Computed properties of Li2ScBiTe4 (P2/m)

This crystal was built from Li2YBiTe4 (P2/m) by replacing Y by Sc.

We optimised the atoms and lattice with plane-wave HSE06 in our DFT code, keeping the symmetry. We then ran SCAN (VASP) on the result. For comparison we relaxed it with r2SCAN (our DFT code) and the machine-learned potential PET-MAD-S 1.6.

Computing times, on virtual CPUs of a shared AMD EPYC server
Method | k-points | One run
HSE06 (our DFT code) | 2×4×2 | 63 s on 1 CPU
r2SCAN (our DFT code) | 4×6×4 | 50 s on 1 CPU
SCAN (VASP) | 4×6×4 | not given
rMS-RPBEl (VASP) | 4×6×4 | not given
TPSSh (VASP) | 2×4×2 | not given
PET-MAD-S 1.6 | n/a | under 1 s on 1 CPU
One run is the wall time to compute the 8-atom cell from scratch, at fixed geometry with those k-points, plus any analysis of its bands, orbitals and charges, which differs between methods. Semilocal runs correct the energies, forces and stresses of HSE06 (our DFT code) for a coarse k-mesh, and a single run's time leaves them out.

Spin-orbit coupling is left out of the properties listed below, though the crystal holds Bi and Te. The HSE06 k-mesh is coarse, which can put its gap about 0.05 eV off.

The crystal is monoclinic (P2/m). Its primitive cell in extended XYZ format, in Å:
8
Lattice="7.4286 0 0.0338 0 4.2591 0 -2.5137 0 7.0111" pbc="T T T"
Li 0 0 0
Li -1.257 2.13 3.506
Sc 3.714 2.13 0.017
Te -0.021 0 5.363
Te 4.936 0 1.682
Te 1.239 2.13 1.641
Te 3.676 2.13 5.404
Bi 2.457 0 3.522

Li has 6 Te at 2.96 to 3.12 Å; Sc has 6 Te at 2.96 to 2.97 Å; Bi has 6 Te at 3.09 Å.

Property | Method and value
Band gap (eV) | HSE06 gives 1.78, r2SCAN gives 1.40, SCAN gives 1.32
Formation energy (eV/atom) | HSE06 gives −0.973, r2SCAN gives −0.981, PET-MAD-S 1.6 gives −0.978
Volume per atom (Å³) | HSE06 gives 27.77, r2SCAN gives 28.25, PET-MAD-S 1.6 gives 28.07
Bulk modulus (GPa) | PET-MAD-S 1.6 gives 32
Harmonic-mean hole mass (m_e) | r2SCAN gives 0.26, SCAN gives 0.24
Shear modulus (GPa) | PET-MAD-S 1.6 gives 19
Debye temperature from elasticity (K) | PET-MAD-S 1.6 gives 198
Highest TO phonon at Γ (cm⁻¹) | HSE06 gives 239, r2SCAN gives 232, PET-MAD-S 1.6 gives 230

In HSE06 the gap is indirect.

At 0 K, HSE06 finds no imaginary vibration at the zone centre.